Crystal record: Al3InSe8 (Cm)

This crystal was derived from InSe2 (C2/m) by replacing 75% of the In by Al in an ordered pattern.

How was it computed?
We optimised the atoms and lattice with plane-wave r2SCAN+D3(BJ) in our DFT code, keeping the symmetry. We then ran the hybrid HSE06+D3(BJ) (VASP) on the result. For comparison we relaxed it with rVV10 (our DFT code).

Computing times, on virtual CPUs of a shared Intel Xeon server
Method | k-points | One run
r2SCAN+D3(BJ) (our DFT code) | 7×4×7 | 4.4 min on 2 CPUs
rVV10 (our DFT code) | 7×4×7 | 3.7 min on 2 CPUs
HSE06+D3(BJ) (VASP) | 4×2×4 | not given
One run is the wall time to compute the 12-atom cell from scratch, at fixed geometry with those k-points, plus any analysis of its bands, orbitals and charges, which differs between methods.

A machine-learned potential finds that this structure, once disturbed, distorts and gains at least 7 meV per atom.

Where are the atoms?
The crystal is monoclinic (Cm). Its primitive cell in extended XYZ format, in Å:
12
Lattice="0 3.7205 0 6.8255 0 -0.1642 -2.0206 -1.8603 -10.9381" pbc="T T T"
Se 5.713 1.86 -1.771
Se 2.298 0 -1.694
Se 2.678 1.86 -9.561
Se -1.056 0 -9.368
Se 0.233 1.86 -6.568
Se 3.746 0 -6.672
Se 1.082 1.86 -4.337
Se 4.521 0 -4.413
Al 4.732 1.86 -8.202
Al 3.492 1.86 -2.905
Al 0.065 0 -2.839
In 1.324 0 -8.285

What does the calculation predict?
Property | Method and value
Band gap (eV) | r2SCAN+D3(BJ) gives 0.69, HSE06+D3(BJ) gives 1.18, rVV10 gives 0.40
Formation energy (eV/atom) | r2SCAN+D3(BJ) gives −0.669, rVV10 gives −0.518
Volume per atom (Å³) | r2SCAN+D3(BJ) gives 23.25, rVV10 gives 24.23
Harmonic-mean electron mass (m_e) | r2SCAN+D3(BJ) gives 0.644

In r2SCAN+D3(BJ) the gap is indirect; the valence edge is mainly Se p; the conduction edge is mainly Se p.

What is known of its stability?
At 0 K, r2SCAN+D3(BJ) finds it unstable, with imaginary vibration at the zone centre (down to 32i cm⁻¹).